Hf2ZrSnO8 (P-42m)

This crystal was derived from HfZrO4 (Pban; itself made from HfO2 by substitution) by replacing 50% of the Zr by Ti in an ordered pattern, then replacing Ti by Sn.

Structure relaxed by PBE in the program VASP. Also run on that structure: mBJ (VASP). Relaxed separately: the machine-learned potential SevenNet-0.

Computing times, on virtual CPUs of a shared server
Method | k-points | One run
PBE (VASP) | 6×6×6 | 4.3 min on 4 CPUs
mBJ (VASP) | 6×6×6 | 4.7 min on 4 CPUs
SevenNet-0 | n/a | under 1 s on 1 CPU
One run is the wall time to compute the 12-atom cell from scratch, at fixed geometry with those k-points, plus any analysis of its bands, orbitals and charges, which differs between methods.

Method | Band gap (eV) | Formation energy (eV/atom) | Volume per atom (Å³) | Harmonic-mean electron mass (m_e)
PBE | 3.82 | −2.993 | 11.31 | 0.756
mBJ | 5.21 | n/a | n/a | 1.880
SevenNet-0 | n/a | −2.992 | 11.52 | n/a

In PBE the gap is nearly direct; the valence edge is mainly O p; the conduction edge is mainly O p and Sn s.

At 0 K, SevenNet-0 finds it unstable, with imaginary vibration at the zone centre (down to 27i cm⁻¹).

{"space_group": "P-42m (No. 111)", "abc_angstrom": [5.135, 5.135, 5.148], "angles": [90, 90, 90], "sites": [["O", "4n", 0.2764, 0.2764, 0.2751], ["O", "4n", 0.2121, 0.7879, 0.209], ["Sn", "1b", 0.5, 0.5, 0.5], ["Zr", "1c", 0, 0, 0.5], ["Hf", "2e", 0, 0.5, 0]]}

Hf has 8 O at 2.13 to 2.31 Å; Zr has 8 O at 2.15 to 2.32 Å; Sn has 8 O at 1.99 to 2.57 Å.